Relaxed structures: Ga6SeS5

Biaxial strain was applied to Ga6SeS5 in the (100) plane. Positive strain is tensile. Indices refer to the conventional cell of the ordered crystal (Cm). The atoms and the rest of the lattice relaxed, so that the only stress is the imposed one.

Ga6SeS5 (Cm), +1% biaxial strain in the (100) plane, relaxed in PBE+D3(BJ) (GPAW):
{"group": "Cm", "cell": {"a": 15.642, "b": 3.683, "c": 11.557, "beta": 125.64}, "sites": [["Ga", "2a", 0.069, 0, 0.9834], ["Ga", "2a", 0.095, 0.5, 0.3491], ["Ga", "2a", 0.2344, 0.5, 0.3131], ["Ga", "2a", 0.2634, 0, 0.6848], ["Ga", "2a", 0.4059, 0, 0.6543], ["Ga", "2a", 0.4276, 0.5, 0.0163], ["S", "2a", 0.0232, 0, 0.7502], ["S", "2a", 0.1458, 0.5, 0.5863], ["S", "2a", 0.1859, 0.5, 0.0778], ["S", "2a", 0.3098, 0, 0.9198], ["S", "2a", 0.4771, 0.5, 0.2528], ["Se", "2a", 0.3628, 0, 0.412]]}

Ga6SeS5 (Cm), +2% biaxial strain in the (100) plane, relaxed in PBE+D3(BJ) (GPAW):
{"group": "Cm", "cell": {"a": 15.669, "b": 3.719, "c": 11.672, "beta": 126.38}, "sites": [["Ga", "2a", 0.0726, 0, 0.9845], ["Ga", "2a", 0.0937, 0.5, 0.3447], ["Ga", "2a", 0.2367, 0.5, 0.3161], ["Ga", "2a", 0.2654, 0, 0.6861], ["Ga", "2a", 0.4054, 0, 0.6521], ["Ga", "2a", 0.4308, 0.5, 0.0155], ["S", "2a", 0.0233, 0, 0.7495], ["S", "2a", 0.1904, 0.5, 0.0827], ["S", "2a", 0.314, 0, 0.9199], ["S", "2a", 0.3542, 0, 0.416], ["S", "2a", 0.4765, 0.5, 0.2473], ["Se", "2a", 0.1369, 0.5, 0.5856]]}

Ga6SeS5 (Cm), +3% biaxial strain in the (100) plane, relaxed in PBE+D3(BJ) (GPAW):
{"group": "Cm", "cell": {"a": 15.715, "b": 3.756, "c": 11.786, "beta": 127.14}, "sites": [["Ga", "2a", 0.0693, 0, 0.9855], ["Ga", "2a", 0.0943, 0.5, 0.3468], ["Ga", "2a", 0.2347, 0.5, 0.3149], ["Ga", "2a", 0.2633, 0, 0.6829], ["Ga", "2a", 0.4066, 0, 0.6563], ["Ga", "2a", 0.4272, 0.5, 0.0146], ["S", "2a", 0.0236, 0, 0.7551], ["S", "2a", 0.1459, 0.5, 0.5817], ["S", "2a", 0.1859, 0.5, 0.0822], ["S", "2a", 0.3096, 0, 0.9149], ["S", "2a", 0.4765, 0.5, 0.2483], ["Se", "2a", 0.3632, 0, 0.4168]]}

Ga6SeS5 (Cm), +3% biaxial strain in the (100) plane, other dimensions held, relaxed in PBE+D3(BJ) (GPAW):
{"group": "Cm", "cell": {"a": 15.792, "b": 3.756, "c": 11.786, "beta": 125.74}, "sites": [["Ga", "2a", 0.0689, 0, 0.9847], ["Ga", "2a", 0.095, 0.5, 0.3478], ["Ga", "2a", 0.2344, 0.5, 0.3139], ["Ga", "2a", 0.2634, 0, 0.6836], ["Ga", "2a", 0.4059, 0, 0.6555], ["Ga", "2a", 0.4277, 0.5, 0.0155], ["S", "2a", 0.0212, 0, 0.7532], ["S", "2a", 0.1478, 0.5, 0.5834], ["S", "2a", 0.1838, 0.5, 0.0804], ["S", "2a", 0.3119, 0, 0.917], ["S", "2a", 0.479, 0.5, 0.2502], ["Se", "2a", 0.3611, 0, 0.4148]]}
